Relaxed structures: In2O3

In In2O3, one In atom in 12 was replaced by Si, Ga or Zr. All runs used one cell of 30 atoms, in which the atoms and the lattice relaxed.

Si substituting for In in In2O3 (R-3c), 1 in 12, relaxed in r2SCAN:
30
Lattice="2.7274 4.7239 0 2.7274 -4.7239 0 0 0 -14.4589" pbc="T T T"
In 2.727 -1.575 -14.175
O 3.549 0.17 -13.291
O 1.1 1.566 -13.291
O 3.533 2.988 -13.291
In 0 0 -12.352
In 2.727 1.575 -11.707
O 1.618 0.012 -10.801
O 4.636 1.395 -10.801
O 1.929 3.317 -10.801
In 2.727 -1.575 -9.931
In 0 0 -9.215
O 3.525 -2.951 -8.338
O 1.136 -1.577 -8.338
O 3.521 -0.195 -8.338
In 2.727 1.575 -7.587
In 2.727 -1.575 -6.735
O 1.584 0.143 -5.885
O 4.539 1.3 -5.885
O 2.059 3.281 -5.885
Si 0 0 -5.03
In 2.727 1.575 -4.523
O 3.436 -3.427 -3.799
O 0.769 -1.262 -3.799
O 3.977 -0.035 -3.799
In 2.727 -1.575 -2.89
In 0 0 -2.055
O 1.884 -2.941 -1.328
O 4.332 -1.622 -1.328
O 1.966 -0.161 -1.328
In 2.727 1.575 -0.356

Si substituting for In in In2O3 (R-3c), 1 in 12, relaxed in PBEsol:
30
Lattice="2.7294 4.7275 0 2.7294 -4.7275 0 0 0 -14.4425" pbc="T T T"
In 2.729 -1.576 -14.152
O 3.549 0.174 -13.276
O 1.105 1.567 -13.276
O 3.534 2.987 -13.276
In 0 0 -12.343
In 2.729 1.576 -11.688
O 1.614 0.012 -10.788
O 4.641 1.392 -10.788
O 1.933 3.324 -10.788
In 2.729 -1.576 -9.927
In 0 0 -9.2
O 3.525 -2.95 -8.327
O 1.141 -1.577 -8.327
O 3.522 -0.2 -8.327
In 2.729 1.576 -7.586
In 2.729 -1.576 -6.724
O 1.591 0.142 -5.882
O 4.541 1.307 -5.882
O 2.057 3.279 -5.882
Si 0 0 -5.019
In 2.729 1.576 -4.525
O 3.441 -3.433 -3.793
O 0.765 -1.264 -3.793
O 3.982 -0.031 -3.793
In 2.729 -1.576 -2.893
In 0 0 -2.042
O 1.889 -2.939 -1.326
O 4.33 -1.623 -1.326
O 1.97 -0.166 -1.326
In 2.729 1.576 -0.36

Si substituting for In in In2O3 (R-3c), 1 in 12, relaxed in r2SCAN+rVV10:
30
Lattice="2.722 4.7146 0 2.722 -4.7146 0 0 0 -14.3803" pbc="T T T"
In 2.722 -1.572 -14.093
O 3.541 0.171 -13.216
O 1.099 1.562 -13.216
O 3.526 2.982 -13.216
In 0 0 -12.285
In 2.722 1.572 -11.635
O 1.612 0.012 -10.738
O 4.628 1.39 -10.738
O 1.926 3.313 -10.738
In 2.722 -1.572 -9.88
In 0 0 -9.153
O 3.52 -2.943 -8.29
O 1.136 -1.577 -8.29
O 3.51 -0.195 -8.29
In 2.722 1.572 -7.537
In 2.722 -1.572 -6.693
O 1.583 0.149 -5.866
O 4.524 1.297 -5.866
O 2.059 3.269 -5.866
Si 0 0 -5.01
In 2.722 1.572 -4.488
O 3.425 -3.421 -3.786
O 0.769 -1.256 -3.786
O 3.972 -0.038 -3.786
In 2.722 -1.572 -2.882
In 0 0 -2.038
O 1.88 -2.932 -1.323
O 4.321 -1.62 -1.323
O 1.964 -0.162 -1.323
In 2.722 1.572 -0.356

Ga substituting for In in In2O3 (R-3c), 1 in 12, relaxed in r2SCAN:
30
Lattice="2.732 4.732 0 2.732 -4.732 0 0 0 -14.4728" pbc="T T T"
In 2.732 -1.577 -14.167
O 3.545 0.17 -13.277
O 1.107 1.577 -13.277
O 3.544 2.985 -13.277
In 0 0 -12.379
In 2.732 1.577 -11.709
O 1.619 0.004 -10.826
O 4.651 1.4 -10.826
O 1.926 3.328 -10.826
In 2.732 -1.577 -9.949
In 0 0 -9.245
O 3.546 -2.967 -8.393
O 1.122 -1.587 -8.393
O 3.528 -0.178 -8.393
In 2.732 1.577 -7.54
In 2.732 -1.577 -6.797
O 1.774 0.174 -5.989
O 4.426 1.449 -5.989
O 1.996 3.109 -5.989
Ga 0 0 -5.133
In 2.732 1.577 -4.498
O 3.498 -3.358 -3.713
O 0.808 -1.35 -3.713
O 3.891 -0.024 -3.713
In 2.732 -1.577 -2.828
In 0 0 -2.12
O 1.91 -2.974 -1.261
O 4.352 -1.591 -1.261
O 1.934 -0.167 -1.261
In 2.732 1.577 -0.352

Ga substituting for In in In2O3 (R-3c), 1 in 12, relaxed in PBEsol:
30
Lattice="2.7349 4.7371 0 2.7349 -4.7371 0 0 0 -14.4493" pbc="T T T"
In 2.735 -1.579 -14.137
O 3.547 0.174 -13.255
O 1.113 1.578 -13.255
O 3.546 2.984 -13.255
In 0 0 -12.365
In 2.735 1.579 -11.684
O 1.617 0.004 -10.808
O 4.658 1.398 -10.808
O 1.93 3.335 -10.808
In 2.735 -1.579 -9.94
In 0 0 -9.224
O 3.547 -2.967 -8.38
O 1.127 -1.588 -8.38
O 3.531 -0.182 -8.38
In 2.735 1.579 -7.533
In 2.735 -1.579 -6.781
O 1.78 0.176 -5.98
O 4.427 1.453 -5.98
O 1.998 3.107 -5.98
Ga 0 0 -5.126
In 2.735 1.579 -4.488
O 3.5 -3.365 -3.707
O 0.806 -1.349 -3.707
O 3.899 -0.023 -3.707
In 2.735 -1.579 -2.83
In 0 0 -2.108
O 1.915 -2.973 -1.258
O 4.352 -1.592 -1.258
O 1.938 -0.172 -1.258
In 2.735 1.579 -0.358

Ga substituting for In in In2O3 (R-3c), 1 in 12, relaxed in r2SCAN+rVV10:
30
Lattice="2.727 4.7233 0 2.727 -4.7233 0 0 0 -14.402" pbc="T T T"
In 2.727 -1.574 -14.093
O 3.538 0.171 -13.212
O 1.106 1.574 -13.212
O 3.537 2.978 -13.212
In 0 0 -12.321
In 2.727 1.574 -11.647
O 1.614 0.004 -10.772
O 4.643 1.396 -10.772
O 1.923 3.323 -10.772
In 2.727 -1.574 -9.905
In 0 0 -9.193
O 3.539 -2.959 -8.352
O 1.122 -1.585 -8.352
O 3.52 -0.179 -8.352
In 2.727 1.574 -7.506
In 2.727 -1.574 -6.759
O 1.77 0.175 -5.961
O 4.417 1.445 -5.961
O 1.994 3.103 -5.961
Ga 0 0 -5.11
In 2.727 1.574 -4.472
O 3.49 -3.352 -3.696
O 0.806 -1.346 -3.696
O 3.885 -0.025 -3.696
In 2.727 -1.574 -2.819
In 0 0 -2.104
O 1.907 -2.967 -1.255
O 4.343 -1.589 -1.255
O 1.931 -0.168 -1.255
In 2.727 1.574 -0.354

Zr substituting for In in In2O3 (R-3c), 1 in 12, relaxed in r2SCAN:
30
Lattice="2.7672 4.7929 0 2.7672 -4.7929 0 0 0 -14.615" pbc="T T T"
In 2.767 -1.598 -14.248
O 3.594 0.178 -13.413
O 1.125 1.591 -13.413
O 3.583 3.023 -13.413
In 0 0 -12.525
In 2.767 1.598 -11.833
O 1.64 0.008 -10.944
O 4.708 1.417 -10.944
O 1.953 3.368 -10.944
In 2.767 -1.598 -10.121
In 0 0 -9.414
O 3.577 -3.022 -8.48
O 1.129 -1.587 -8.48
O 3.596 -0.184 -8.48
In 2.767 1.598 -7.714
In 2.767 -1.598 -6.997
O 1.875 0.174 -6.054
O 4.446 1.536 -6.054
O 1.981 3.082 -6.054
Zr 0 0 -5.209
In 2.767 1.598 -4.472
O 3.553 -3.389 -3.71
O 0.823 -1.382 -3.71
O 3.926 -0.021 -3.71
In 2.767 -1.598 -2.763
In 0 0 -2.004
O 1.929 -3.004 -1.263
O 4.404 -1.621 -1.263
O 1.968 -0.168 -1.263
In 2.767 1.598 -0.328

Zr substituting for In in In2O3 (R-3c), 1 in 12, relaxed in r2SCAN+rVV10:
30
Lattice="2.7621 4.784 0 2.7621 -4.784 0 0 0 -14.5354" pbc="T T T"
In 2.762 -1.595 -14.167
O 3.586 0.179 -13.339
O 1.124 1.588 -13.339
O 3.576 3.016 -13.339
In 0 0 -12.461
In 2.762 1.595 -11.764
O 1.636 0.007 -10.885
O 4.7 1.413 -10.885
O 1.95 3.364 -10.885
In 2.762 -1.595 -10.069
In 0 0 -9.358
O 3.569 -3.015 -8.435
O 1.129 -1.583 -8.435
O 3.589 -0.186 -8.435
In 2.762 1.595 -7.675
In 2.762 -1.595 -6.951
O 1.875 0.177 -6.025
O 4.434 1.535 -6.025
O 1.978 3.072 -6.025
Zr 0 0 -5.188
In 2.762 1.595 -4.44
O 3.544 -3.384 -3.69
O 0.821 -1.377 -3.69
O 3.921 -0.023 -3.69
In 2.762 -1.595 -2.755
In 0 0 -1.989
O 1.925 -2.996 -1.255
O 4.394 -1.618 -1.255
O 1.966 -0.169 -1.255
In 2.762 1.595 -0.33
